TaMoCo2 (Pmmm)

This crystal was derived from TaMoRu2 (Pmmm; itself made from TaRu by substitution) by replacing Ru by Co.

The geometry is from PBEsol (Quantum ESPRESSO, 50 Ry cutoff) under symmetry constraints. Values from the machine-learned potential SevenNet-l3i5 follow a separate relaxation.

Computing times, on virtual CPUs of a shared server
Method | k-points | One run
PBEsol (Quantum ESPRESSO) | 14×11×7 | 89 s on 4 CPUs
SevenNet-l3i5 | n/a | under 1 s on 1 CPU
One run is the wall time to compute the 4-atom cell from scratch, at fixed geometry with those k-points, plus any analysis of its bands, orbitals and charges, which differs between methods.

The density of states is a broadened average over interpolated bands, and can be 20% or more from the value at the Fermi level itself. The properties listed below are for a state with no moment on Co. The Fermi velocity is from interpolated bands, which at times puts it 10 to 20% too low.

The crystal is orthorhombic (Pmmm). Its primitive cell in fractional coordinates:
a, b, c = 2.689, 3.623, 5.344 Å; α, β, γ = 90°, 90°, 90°
Mo 0.5 0.5 0.5
Co 0 0 0.7412
Co 0 0 0.2588
Ta 0.5 0.5 0

Property | Method and value
Formation energy (eV/atom) | PBEsol gives −0.042, SevenNet-l3i5 gives −0.031
Volume per atom (Å³) | PBEsol gives 13.01, SevenNet-l3i5 gives 13.79
Bulk modulus (GPa) | SevenNet-l3i5 gives 237
Density of states at E_F (states/eV per atom) | PBEsol gives 0.90
Mean Fermi velocity (10⁵ m/s) | PBEsol gives 4.0

It has no band gap in PBEsol, and the states at the Fermi level are mainly Co d and Mo d.

At 0 K, SevenNet-l3i5 finds a vibration that is very soft or unstable.